Co2ReCrO6 (R3)

The starting structure is that of Mn2FeWO6 (R3), with Fe replaced by Cr, Mn replaced by Co, and W replaced by Re.

VASP relaxed the atoms and the lattice in PBE+U, with PBE PAW potentials (O, Cr_pv, Co, Re), a 520 eV cutoff, Gaussian smearing of 0.05 eV, U = 3.7 eV on Cr d, U = 3.32 eV on Co d and 5×5×5 k-points along the computed cell's own vectors. r2SCAN was run once at that geometry, with no U, from the same starting spins. Its potential for Cr has the 3p shell in the core. The spins are collinear and spin–orbit coupling is left out, so no moment has an orbital part. An atom's moment is the part within a sphere round it, so the atoms' moments needn't add up to the cell's. In a test, such moments on V to Ni lay typically 0.2 to 0.4 μB from measured ordered moments. In a test, a search of spin orders like the one below ended with antiparallel spins for three in four known antiferromagnets, and with parallel ones for seven in eight ferromagnets.

Computing times, on virtual CPUs of a shared server
Method | k-points | Work | Runs | Total CPU time
PBE+U (VASP) | 5×5×5 | 1 cell of 10 atoms, relaxed | 9 | 57 min
r2SCAN (VASP) | 5×5×5 | 1 cell of 10 atoms, fixed geometry | 1 | 9.2 min
A total includes any relaxation, mostly from another method's geometry, and further runs for band edges, spin states, other properties or references, whose cells and meshes can differ.

In a metal, r2SCAN tends to overstate moments. The PBE+U formation energy is against the pure elements, each relaxed by the same method but with no U on Cr or Co. It includes the fitted corrections of Wang et al. (2021) that the Materials Project uses: −0.687 eV for each O, −1.999 eV for each Cr and −1.638 eV for each Co. In a test on known compounds, such values lay typically 0.05 eV per atom from measured enthalpies, and over 0.18 in one case of ten. It doesn't show whether the crystal is stable against other compounds.

Net spin moment of the 10-atom cell: PBE+U gives 1.00 μB, r2SCAN gives 1.00 μB
Formation energy: PBE+U gives −1.733 eV/atom
Volume: PBE+U gives 10.66 Å³ per atom

In PBE+U the state given has antiparallel spins that don't cancel, and no gap or one of under 0.1 eV. Its spins started with sizes of 4 μB on Cr, 4 μB on Co and 1 μB on Re. The crystal was first relaxed from a start with parallel spins, and two other patterns of signs were then tried at that geometry. The lower lay 14 meV per atom of Co, Cr or Re below the first state, so it was relaxed in its turn and is the one given. The first had antiparallel spins that don't cancel, with a net moment of 7.00 μB for this cell. An order that wasn't tried may lie lower. The relaxation kept the symmetry of the atoms and their starting spins. Any distortions of under 0.02 Å were then averaged out.

The crystal is trigonal (R3). Its 10-atom cell in POSCAR format:
Co2ReCrO6
1.0
2.5747 1.4865 4.6409
-2.5747 1.4865 4.6409
0 -2.973 4.6409
O Cr Co Re
6 1 2 1
Direct
0.7856 0.39 0.1195
0.1195 0.7856 0.39
0.39 0.1195 0.7856
0.8969 0.271 0.6292
0.6292 0.8969 0.271
0.271 0.6292 0.8969
0.5064 0.5064 0.5064
0.2144 0.2144 0.2144
0.7154 0.7154 0.7154
0.0077 0.0077 0.0077

Spin moments in μB, in the same order of atoms:
PBE+U: 0.06 0.06 0.06 0.03 0.03 0.03 −3.08 2.62 2.68 −1.42
r2SCAN: 0.08 0.08 0.08 0.05 0.05 0.05 −2.98 2.60 2.65 −1.64